Relaxed structures: NbMoS4

One point defect at a time was put into NbMoS4: Nb vacancy; F interstitial. The perfect cell has 24 atoms. Its lattice was held, and the atoms relaxed.

A neutral Nb vacancy in NbMoS4 (Pmma), 24-atom cell, relaxed in PBE+D3(BJ) (VASP):
{"group": "Amm2", "cell": {"a": 11.89, "b": 6.464, "c": 11.211}, "sites": [["Mo", "4d", 0, 0.2499, 0.9152], ["Mo", "4e", 0.5, 0.2413, 0.0821], ["Nb", "2a", 0, 0, 0.1628], ["Nb", "2a", 0, 0, 0.6621], ["Nb", "2b", 0.5, 0, 0.8424], ["S", "4c", 0.1294, 0, 0.8328], ["S", "4c", 0.1297, 0, 0.3329], ["S", "4c", 0.3717, 0, 0.6648], ["S", "4c", 0.3722, 0, 0.165], ["S", "8f", 0.1321, 0.2499, 0.5783], ["S", "8f", 0.367, 0.2433, 0.9248]]}

A neutral F interstitial in NbMoS4 (Pmma), 24-atom cell, relaxed in PBE+D3(BJ) (VASP):
{"group": "C2/m", "cell": {"a": 11.211, "b": 6.464, "c": 11.89, "beta": 90.0}, "sites": [["F", "2b", 0, 0.5, 0], ["Mo", "4i", 0.1637, 0, 0.2599], ["Mo", "4i", 0.165, 0.5, 0.2562], ["Nb", "8j", 0.0891, 0.2477, 0.7436], ["S", "4i", 0.1713, 0.5, 0.6111], ["S", "4i", 0.1724, 0, 0.6114], ["S", "4i", 0.1727, 0, 0.8782], ["S", "4i", 0.1753, 0.5, 0.872], ["S", "8j", 0.0817, 0.2528, 0.3865], ["S", "8j", 0.0824, 0.2478, 0.1297]]}
